Relaxed structures: SnO2

In SnO2, a fraction x of the Sn atoms was replaced by Si. Every composition used one cell of 12 atoms with 4 of these sites, and the atoms and the lattice relaxed.

Sn3SiO8 (P2), relaxed in r2SCAN:
{"group": "P2", "cell": {"a": 4.574, "b": 5.577, "c": 5.048, "beta": 91.77}, "sites": [["O", "2e", 0.2215, 0.8922, 0.3403], ["O", "2e", 0.2585, 0.1298, 0.8464], ["O", "2e", 0.2774, 0.5888, 0.8392], ["O", "2e", 0.2848, 0.3828, 0.2934], ["Si", "1c", 0.5, 0.3421, 0], ["Sn", "1a", 0, 0.836, 0], ["Sn", "1b", 0, 0.1811, 0.5], ["Sn", "1d", 0.5, 0.6535, 0.5]]}

SnSiO4 (Pnc2), unstable to distortion according to a learned potential, relaxed in r2SCAN:
{"group": "Pnc2", "cell": {"a": 4.813, "b": 4.477, "c": 5.454}, "sites": [["O", "4c", 0.1534, 0.247, 0.3829], ["O", "4c", 0.2972, 0.6992, 0.6164], ["Si", "2a", 0, 0, 0.1777], ["Sn", "2b", 0.5, 0, 0.8236]]}

SnSi3O8 (P2), relaxed in r2SCAN:
{"group": "P2", "cell": {"a": 4.259, "b": 5.2, "c": 4.683, "beta": 92.06}, "sites": [["O", "2e", 0.1944, 0.0998, 0.1881], ["O", "2e", 0.2428, 0.8844, 0.6752], ["O", "2e", 0.2585, 0.3882, 0.6347], ["O", "2e", 0.26, 0.6357, 0.1775], ["Si", "1a", 0, 0.8443, 0], ["Si", "1b", 0, 0.1452, 0.5], ["Si", "1d", 0.5, 0.6649, 0.5], ["Sn", "1c", 0.5, 0.3293, 0]]}
